Relaxed structures: ScHfNO2

Biaxial strain was applied to ScHfNO2 in the (001) plane. Positive strain is tensile. Indices refer to the conventional cell of the ordered crystal (I212121). The atoms and the rest of the lattice relaxed, so that the only stress is the imposed one.

ScHfNO2 (I212121), relaxed in PBEsol (VASP):
{"group": "I2_12_12_1", "cell": {"a": 5.363, "b": 5.653, "c": 7.939}, "sites": [["Hf", "4b", 0.25, 0.4851, 0.5], ["N", "4c", 0, 0.25, 0.4043], ["O", "4a", 0.0824, 0.5, 0.75], ["O", "4c", 0, 0.25, 0.0803], ["Sc", "4a", 0.1962, 0, 0.25]]}

ScHfNO2 (I212121), relaxed in r2SCAN (VASP):
{"group": "I2_12_12_1", "cell": {"a": 5.378, "b": 5.677, "c": 7.985}, "sites": [["Hf", "4b", 0.25, 0.485, 0.5], ["N", "4c", 0, 0.25, 0.4057], ["O", "4a", 0.0833, 0.5, 0.75], ["O", "4c", 0, 0.25, 0.0794], ["Sc", "4a", 0.1964, 0, 0.25]]}

ScHfNO2 (I212121), -1% biaxial strain in the (001) plane, relaxed in HSE06 (VASP):
{"group": "I2_12_12_1", "cell": {"a": 5.306, "b": 5.614, "c": 8.058}, "sites": [["Hf", "4b", 0.25, 0.4849, 0.5], ["N", "4c", 0, 0.25, 0.4046], ["O", "4a", 0.0829, 0.5, 0.75], ["O", "4c", 0, 0.25, 0.0816], ["Sc", "4a", 0.1956, 0, 0.25]]}

ScHfNO2 (I212121), -1% biaxial strain in the (001) plane, relaxed in PBEsol (VASP):
{"group": "I2_12_12_1", "cell": {"a": 5.31, "b": 5.596, "c": 8.009}, "sites": [["Hf", "4b", 0.25, 0.4853, 0.5], ["N", "4c", 0, 0.25, 0.4033], ["O", "4a", 0.0837, 0.5, 0.75], ["O", "4c", 0, 0.25, 0.0818], ["Sc", "4a", 0.1962, 0, 0.25]]}

ScHfNO2 (I212121), -1% biaxial strain in the (001) plane, relaxed in r2SCAN (VASP):
{"group": "I2_12_12_1", "cell": {"a": 5.324, "b": 5.62, "c": 8.054}, "sites": [["Hf", "4b", 0.25, 0.4852, 0.5], ["N", "4c", 0, 0.25, 0.4048], ["O", "4a", 0.0844, 0.5, 0.75], ["O", "4c", 0, 0.25, 0.0808], ["Sc", "4a", 0.1964, 0, 0.25]]}

ScHfNO2 (I212121), +1% biaxial strain in the (001) plane, relaxed in HSE06 (VASP):
{"group": "I2_12_12_1", "cell": {"a": 5.413, "b": 5.727, "c": 7.925}, "sites": [["Hf", "4b", 0.25, 0.4845, 0.5], ["N", "4c", 0, 0.25, 0.4064], ["O", "4a", 0.0808, 0.5, 0.75], ["O", "4c", 0, 0.25, 0.079], ["Sc", "4a", 0.1956, 0, 0.25]]}

ScHfNO2 (I212121), +1% biaxial strain in the (001) plane, relaxed in PBEsol (VASP):
{"group": "I2_12_12_1", "cell": {"a": 5.417, "b": 5.709, "c": 7.875}, "sites": [["Hf", "4b", 0.25, 0.485, 0.5], ["N", "4c", 0, 0.25, 0.4052], ["O", "4a", 0.0813, 0.5, 0.75], ["O", "4c", 0, 0.25, 0.0789], ["Sc", "4a", 0.196, 0, 0.25]]}

ScHfNO2 (I212121), +1% biaxial strain in the (001) plane, relaxed in r2SCAN (VASP):
{"group": "I2_12_12_1", "cell": {"a": 5.431, "b": 5.734, "c": 7.921}, "sites": [["Hf", "4b", 0.25, 0.4848, 0.5], ["N", "4c", 0, 0.25, 0.4066], ["O", "4a", 0.0823, 0.5, 0.75], ["O", "4c", 0, 0.25, 0.0781], ["Sc", "4a", 0.1964, 0, 0.25]]}

ScHfNO2 (I212121), +2% biaxial strain in the (001) plane, relaxed in HSE06 (VASP):
{"group": "I2_12_12_1", "cell": {"a": 5.466, "b": 5.784, "c": 7.867}, "sites": [["Hf", "4b", 0.25, 0.0158, 0.5], ["N", "4c", 0, 0.25, 0.5927], ["O", "4a", 0.08, 0, 0.25], ["O", "4c", 0, 0.25, 0.9221], ["Sc", "4a", 0.1955, 0.5, 0.75]]}

ScHfNO2 (I212121), +2% biaxial strain in the (001) plane, relaxed in PBEsol (VASP):
{"group": "I2_12_12_1", "cell": {"a": 5.471, "b": 5.766, "c": 7.815}, "sites": [["Hf", "4b", 0.25, 0.0152, 0.5], ["N", "4c", 0, 0.25, 0.5938], ["O", "4a", 0.0803, 0, 0.25], ["O", "4c", 0, 0.25, 0.9223], ["Sc", "4a", 0.1958, 0.5, 0.75]]}

ScHfNO2 (I212121), +2% biaxial strain in the (001) plane, relaxed in r2SCAN (VASP):
{"group": "I2_12_12_1", "cell": {"a": 5.485, "b": 5.79, "c": 7.862}, "sites": [["Hf", "4b", 0.25, 0.0154, 0.5], ["N", "4c", 0, 0.25, 0.5924], ["O", "4a", 0.0816, 0, 0.25], ["O", "4c", 0, 0.25, 0.923], ["Sc", "4a", 0.1962, 0.5, 0.75]]}

ScHfNO2 (I212121), +2% biaxial strain in the (001) plane, other dimensions held, relaxed in HSE06 (VASP):
{"group": "I2_12_12_1", "cell": {"a": 5.466, "b": 5.784, "c": 7.989}, "sites": [["Hf", "4b", 0.25, 0.484, 0.5], ["N", "4c", 0, 0.25, 0.4072], ["O", "4a", 0.08, 0.5, 0.75], ["O", "4c", 0, 0.25, 0.0794], ["Sc", "4a", 0.1944, 0, 0.25]]}

ScHfNO2 (I212121), +2% biaxial strain in the (001) plane, other dimensions held, relaxed in PBEsol (VASP):
{"group": "I2_12_12_1", "cell": {"a": 5.471, "b": 5.766, "c": 7.939}, "sites": [["Hf", "4b", 0.25, 0.0154, 0.5], ["N", "4c", 0, 0.25, 0.5939], ["O", "4a", 0.0807, 0, 0.25], ["O", "4c", 0, 0.25, 0.9206], ["Sc", "4a", 0.1947, 0.5, 0.75]]}

ScHfNO2 (I212121), +2% biaxial strain in the (001) plane, other dimensions held, relaxed in r2SCAN (VASP):
{"group": "I2_12_12_1", "cell": {"a": 5.485, "b": 5.79, "c": 7.985}, "sites": [["Hf", "4b", 0.25, 0.4844, 0.5], ["N", "4c", 0, 0.25, 0.4075], ["O", "4a", 0.0817, 0.5, 0.75], ["O", "4c", 0, 0.25, 0.0786], ["Sc", "4a", 0.1951, 0, 0.25]]}
